Relaxed structures: Mo2S2SeTe

Biaxial strain was applied to Mo2S2SeTe in the (100) plane. Positive strain is tensile. Indices refer to the conventional cell of the ordered crystal (Cm). On the hexagonal axes of the simpler crystal in which Se and Te aren't told apart, (100) is of the type {0001}. The atoms and the rest of the lattice relaxed, so that the only stress is the imposed one.

Mo2S2SeTe (Cm), relaxed in r2SCAN+D3(BJ):
{"group": "Cm", "cell": {"a": 13.052, "b": 3.292, "c": 5.691, "beta": 98.08}, "sites": [["Mo", "2a", 0.008, 0.5, 0.5063], ["Mo", "2a", 0.0084, 0, 0.999], ["S", "2a", 0.1218, 0, 0.3732], ["S", "2a", 0.1253, 0.5, 0.8734], ["Se", "2a", 0.3782, 0, 0.7945], ["Te", "2a", 0.3602, 0.5, 0.2875]]}

Mo2S2SeTe (Cm), relaxed in rVV10:
{"group": "Cm", "cell": {"a": 13.131, "b": 3.348, "c": 5.783, "beta": 98.17}, "sites": [["Mo", "2a", 0.4912, 0.5, 0.0009], ["Mo", "2a", 0.4917, 0, 0.4936], ["S", "2a", 0.3735, 0, 0.1263], ["S", "2a", 0.3771, 0.5, 0.6263], ["Se", "2a", 0.1231, 0.5, 0.206], ["Te", "2a", 0.1414, 0, 0.713]]}

Mo2S2SeTe (Cm), relaxed in HSE06+D3(BJ):
{"group": "Cm", "cell": {"a": 12.495, "b": 3.226, "c": 5.575, "beta": 98.34}, "sites": [["Mo", "2a", 0.0081, 0.5, 0.5062], ["Mo", "2a", 0.009, 0, 0.9994], ["S", "2a", 0.1272, 0, 0.3762], ["S", "2a", 0.1306, 0.5, 0.8746], ["Se", "2a", 0.3726, 0, 0.7926], ["Te", "2a", 0.3545, 0.5, 0.285]]}

Mo2S2SeTe (Cm), -2% biaxial strain in the (100) plane, relaxed in r2SCAN+D3(BJ):
{"group": "Cm", "cell": {"a": 13.202, "b": 3.227, "c": 5.577, "beta": 97.86}, "sites": [["Mo", "2a", 0.0081, 0.5, 0.5056], ["Mo", "2a", 0.0084, 0, 0.9998], ["S", "2a", 0.1224, 0, 0.3736], ["S", "2a", 0.1254, 0.5, 0.8735], ["Se", "2a", 0.3781, 0, 0.7942], ["Te", "2a", 0.3597, 0.5, 0.2873]]}

Mo2S2SeTe (Cm), -2% biaxial strain in the (100) plane, relaxed in rVV10:
{"group": "Cm", "cell": {"a": 13.305, "b": 3.281, "c": 5.668, "beta": 97.93}, "sites": [["Mo", "2a", 0.0083, 0.5, 0.5056], ["Mo", "2a", 0.0088, 0, 0.9999], ["S", "2a", 0.1232, 0, 0.3741], ["S", "2a", 0.1263, 0.5, 0.8737], ["Se", "2a", 0.377, 0, 0.7939], ["Te", "2a", 0.3583, 0.5, 0.2868]]}

Mo2S2SeTe (Cm), -2% biaxial strain in the (100) plane, relaxed in HSE06+D3(BJ):
{"group": "Cm", "cell": {"a": 12.628, "b": 3.162, "c": 5.463, "beta": 98.08}, "sites": [["Mo", "2a", 0.0081, 0.5, 0.5055], ["Mo", "2a", 0.009, 0, 0.0001], ["S", "2a", 0.1279, 0, 0.3765], ["S", "2a", 0.1308, 0.5, 0.8745], ["Se", "2a", 0.3723, 0, 0.7925], ["Te", "2a", 0.3539, 0.5, 0.2849]]}

Mo2S2SeTe (Cm), -1% biaxial strain in the (100) plane, relaxed in r2SCAN+D3(BJ):
{"group": "Cm", "cell": {"a": 13.125, "b": 3.26, "c": 5.634, "beta": 97.97}, "sites": [["Mo", "2a", 0.4916, 0.5, 0.0006], ["Mo", "2a", 0.492, 0, 0.494], ["S", "2a", 0.3746, 0, 0.1265], ["S", "2a", 0.3779, 0.5, 0.6266], ["Se", "2a", 0.1218, 0.5, 0.2056], ["Te", "2a", 0.1401, 0, 0.7126]]}

Mo2S2SeTe (Cm), -1% biaxial strain in the (100) plane, relaxed in rVV10:
{"group": "Cm", "cell": {"a": 13.215, "b": 3.314, "c": 5.725, "beta": 98.04}, "sites": [["Mo", "2a", 0.0083, 0.5, 0.506], ["Mo", "2a", 0.0088, 0, 0.9995], ["S", "2a", 0.123, 0, 0.3738], ["S", "2a", 0.1264, 0.5, 0.8736], ["Se", "2a", 0.3769, 0, 0.794], ["Te", "2a", 0.3585, 0.5, 0.287]]}

Mo2S2SeTe (Cm), -1% biaxial strain in the (100) plane, relaxed in HSE06+D3(BJ):
{"group": "Cm", "cell": {"a": 12.562, "b": 3.194, "c": 5.519, "beta": 98.22}, "sites": [["Mo", "2a", 0.491, 0.5, 0.0003], ["Mo", "2a", 0.4919, 0, 0.4942], ["S", "2a", 0.3693, 0, 0.1254], ["S", "2a", 0.3725, 0.5, 0.6236], ["Se", "2a", 0.1276, 0.5, 0.2075], ["Te", "2a", 0.1458, 0, 0.7151]]}

Mo2S2SeTe (Cm), +1% biaxial strain in the (100) plane, relaxed in r2SCAN+D3(BJ):
{"group": "Cm", "cell": {"a": 12.976, "b": 3.325, "c": 5.748, "beta": 98.21}, "sites": [["Mo", "2a", 0.008, 0.5, 0.5067], ["Mo", "2a", 0.0084, 0, 0.9986], ["S", "2a", 0.1216, 0, 0.3731], ["S", "2a", 0.1253, 0.5, 0.8735], ["Se", "2a", 0.3783, 0, 0.7945], ["Te", "2a", 0.3604, 0.5, 0.2876]]}

Mo2S2SeTe (Cm), +1% biaxial strain in the (100) plane, relaxed in rVV10:
{"group": "Cm", "cell": {"a": 13.049, "b": 3.381, "c": 5.841, "beta": 98.3}, "sites": [["Mo", "2a", 0.0084, 0.5, 0.5068], ["Mo", "2a", 0.0088, 0, 0.9987], ["S", "2a", 0.1227, 0, 0.3736], ["S", "2a", 0.1265, 0.5, 0.8737], ["Se", "2a", 0.3768, 0, 0.794], ["Te", "2a", 0.3588, 0.5, 0.2871]]}

Mo2S2SeTe (Cm), +1% biaxial strain in the (100) plane, relaxed in HSE06+D3(BJ):
{"group": "Cm", "cell": {"a": 12.429, "b": 3.259, "c": 5.631, "beta": 98.46}, "sites": [["Mo", "2a", 0.0081, 0.5, 0.5065], ["Mo", "2a", 0.009, 0, 0.999], ["S", "2a", 0.1269, 0, 0.3759], ["S", "2a", 0.1306, 0.5, 0.8746], ["Se", "2a", 0.3727, 0, 0.7927], ["Te", "2a", 0.3548, 0.5, 0.2852]]}

Mo2S2SeTe (Cm), +2% biaxial strain in the (100) plane, relaxed in r2SCAN+D3(BJ):
{"group": "Cm", "cell": {"a": 12.902, "b": 3.358, "c": 5.805, "beta": 98.34}, "sites": [["Mo", "2a", 0.008, 0.5, 0.5071], ["Mo", "2a", 0.0084, 0, 0.9982], ["S", "2a", 0.1214, 0, 0.373], ["S", "2a", 0.1254, 0.5, 0.8736], ["Se", "2a", 0.3783, 0, 0.7945], ["Te", "2a", 0.3606, 0.5, 0.2876]]}

Mo2S2SeTe (Cm), +2% biaxial strain in the (100) plane, relaxed in rVV10:
{"group": "Cm", "cell": {"a": 12.967, "b": 3.415, "c": 5.899, "beta": 98.43}, "sites": [["Mo", "2a", 0.0084, 0.5, 0.5072], ["Mo", "2a", 0.0088, 0, 0.9983], ["S", "2a", 0.1225, 0, 0.3735], ["S", "2a", 0.1266, 0.5, 0.8738], ["Se", "2a", 0.3767, 0, 0.794], ["Te", "2a", 0.3589, 0.5, 0.2872]]}

Mo2S2SeTe (Cm), +2% biaxial strain in the (100) plane, relaxed in HSE06+D3(BJ):
{"group": "Cm", "cell": {"a": 12.363, "b": 3.291, "c": 5.686, "beta": 98.57}, "sites": [["Mo", "2a", 0.491, 0.5, 0.0013], ["Mo", "2a", 0.4919, 0, 0.4931], ["S", "2a", 0.3695, 0, 0.1254], ["S", "2a", 0.3734, 0.5, 0.6243], ["Se", "2a", 0.1272, 0.5, 0.2072], ["Te", "2a", 0.145, 0, 0.7146]]}

Mo2S2SeTe (Cm), +2% biaxial strain in the (100) plane, other dimensions held, relaxed in r2SCAN+D3(BJ):
{"group": "Cm", "cell": {"a": 13.054, "b": 3.358, "c": 5.805, "beta": 98.25}, "sites": [["Mo", "2a", 0.0079, 0.5, 0.507], ["Mo", "2a", 0.0083, 0, 0.9983], ["S", "2a", 0.1201, 0, 0.3724], ["S", "2a", 0.124, 0.5, 0.8733], ["Se", "2a", 0.3797, 0, 0.7949], ["Te", "2a", 0.362, 0.5, 0.2881]]}

Mo2S2SeTe (Cm), +2% biaxial strain in the (100) plane, other dimensions held, relaxed in rVV10:
{"group": "Cm", "cell": {"a": 13.138, "b": 3.415, "c": 5.899, "beta": 98.34}, "sites": [["Mo", "2a", 0.0083, 0.5, 0.5071], ["Mo", "2a", 0.0087, 0, 0.9984], ["S", "2a", 0.1211, 0, 0.3729], ["S", "2a", 0.1251, 0.5, 0.8736], ["Se", "2a", 0.3783, 0, 0.7944], ["Te", "2a", 0.3605, 0.5, 0.2876]]}

Mo2S2SeTe (Cm), +2% biaxial strain in the (100) plane, other dimensions held, relaxed in HSE06+D3(BJ):
{"group": "Cm", "cell": {"a": 12.503, "b": 3.291, "c": 5.686, "beta": 98.45}, "sites": [["Mo", "2a", 0.4912, 0.5, 0.0013], ["Mo", "2a", 0.492, 0, 0.4933], ["S", "2a", 0.3708, 0, 0.1258], ["S", "2a", 0.3746, 0.5, 0.6251], ["Se", "2a", 0.1258, 0.5, 0.2066], ["Te", "2a", 0.1436, 0, 0.714]]}
